Relaxed structures: CdO

In CdO, one Cd atom in 16 was replaced by Ni or Se. All runs used one cell of 32 atoms, in which the atoms and the lattice relaxed.

Ni substituting for Cd in CdO (Fm-3m), 1 in 16, spin-polarized, relaxed in r2SCAN:
{"group": "Im-3m", "cell": {"a": 9.354}, "sites": [["Cd", "6b", 0, 0, 0.5], ["Cd", "24h", 0, 0.2477, 0.2477], ["Ni", "2a", 0, 0, 0], ["O", "8c", 0.25, 0.25, 0.25], ["O", "12d", 0, 0.25, 0.5], ["O", "12e", 0, 0, 0.2347]]}

Ni substituting for Cd in CdO (Fm-3m), 1 in 16, spin-polarized, relaxed in PBEsol:
{"group": "Im-3m", "cell": {"a": 9.323}, "sites": [["Cd", "6b", 0, 0, 0.5], ["Cd", "24h", 0, 0.2476, 0.2476], ["Ni", "2a", 0, 0, 0], ["O", "8c", 0.25, 0.25, 0.25], ["O", "12d", 0, 0.25, 0.5], ["O", "12e", 0, 0, 0.2309]]}

Ni substituting for Cd in CdO (Fm-3m), 1 in 16, spin-polarized, relaxed in r2SCAN+rVV10:
{"group": "Im-3m", "cell": {"a": 9.317}, "sites": [["Cd", "6b", 0, 0, 0.5], ["Cd", "24h", 0, 0.2477, 0.2477], ["Ni", "2a", 0, 0, 0], ["O", "8c", 0.25, 0.25, 0.25], ["O", "12d", 0, 0.25, 0.5], ["O", "12e", 0, 0, 0.2347]]}

Ni substituting for Cd in CdO (Fm-3m), 1 in 16, spin-polarized, relaxed in HISS:
{"group": "Im-3m", "cell": {"a": 9.302}, "sites": [["Cd", "6b", 0, 0, 0.5], ["Cd", "24h", 0, 0.2477, 0.2477], ["Ni", "2a", 0, 0, 0], ["O", "8c", 0.25, 0.25, 0.25], ["O", "12d", 0, 0.25, 0.5], ["O", "12e", 0, 0, 0.2362]]}

Ni substituting for Cd in CdO (Fm-3m), 1 in 16, spin-polarized, relaxed in HSE06:
{"group": "Im-3m", "cell": {"a": 9.354}, "sites": [["Cd", "6b", 0, 0, 0.5], ["Cd", "24h", 0, 0.2476, 0.2476], ["Ni", "2a", 0, 0, 0], ["O", "8c", 0.25, 0.25, 0.25], ["O", "12d", 0, 0.25, 0.5], ["O", "12e", 0, 0, 0.2355]]}

Se substituting for Cd in CdO (Fm-3m), 1 in 16, relaxed in r2SCAN:
{"group": "R3m", "cell": {"a": 13.442, "c": 8.225}, "sites": [["Cd", "9b", 0.0822, 0.1643, 0.6767], ["Cd", "9b", 0.1677, 0.3354, 0.3398], ["Cd", "9b", 0.1714, 0.0857, 0.3482], ["Cd", "18c", 0.082, 0.4125, 0.6657], ["O", "3a", 0, 0, 0.501], ["O", "9b", 0.0653, 0.1306, 0.1426], ["O", "9b", 0.1675, 0.335, 0.8395], ["O", "9b", 0.1751, 0.0875, 0.8333], ["O", "18c", 0.0837, 0.4155, 0.166], ["Se", "3a", 0, 0, 0.03]]}

Se substituting for Cd in CdO (Fm-3m), 1 in 16, relaxed in PBEsol:
{"group": "R3m", "cell": {"a": 13.38, "c": 8.178}, "sites": [["Cd", "9b", 0.0033, 0.5017, 0.9919], ["Cd", "9b", 0.0851, 0.1703, 0.6533], ["Cd", "9b", 0.165, 0.0825, 0.3239], ["Cd", "18c", 0.0022, 0.2535, 0.9986], ["O", "3a", 0, 0, 0.4986], ["O", "9b", 0.0016, 0.5008, 0.4931], ["O", "9b", 0.0862, 0.1725, 0.1636], ["O", "9b", 0.132, 0.066, 0.8583], ["O", "18c", 0.0012, 0.2507, 0.4997], ["Se", "3a", 0, 0, 0.9769]]}

Se substituting for Cd in CdO (Fm-3m), 1 in 16, relaxed in r2SCAN+rVV10:
{"group": "R3m", "cell": {"a": 13.382, "c": 8.182}, "sites": [["Cd", "9b", 0.0823, 0.1646, 0.6764], ["Cd", "9b", 0.1675, 0.3349, 0.3394], ["Cd", "9b", 0.1709, 0.0855, 0.3474], ["Cd", "18c", 0.0821, 0.4127, 0.6665], ["O", "3a", 0, 0, 0.5007], ["O", "9b", 0.0656, 0.1312, 0.1418], ["O", "9b", 0.1675, 0.335, 0.8398], ["O", "9b", 0.1746, 0.0873, 0.8338], ["O", "18c", 0.0838, 0.4158, 0.1665], ["Se", "3a", 0, 0, 0.027]]}

Se substituting for Cd in CdO (Fm-3m), 1 in 16, relaxed in HSE06:
{"group": "R3m", "cell": {"a": 13.465, "c": 8.244}, "sites": [["Cd", "9b", 0.003, 0.5015, 0.9917], ["Cd", "9b", 0.0861, 0.1722, 0.6498], ["Cd", "9b", 0.1638, 0.0819, 0.3215], ["Cd", "18c", 0.0035, 0.2549, 0.0015], ["O", "3a", 0, 0, 0.4973], ["O", "9b", 0.0013, 0.5006, 0.4938], ["O", "9b", 0.0878, 0.1756, 0.1665], ["O", "9b", 0.1291, 0.0645, 0.8567], ["O", "18c", 0.002, 0.2517, 0.5011], ["Se", "3a", 0, 0, 0.9655]]}
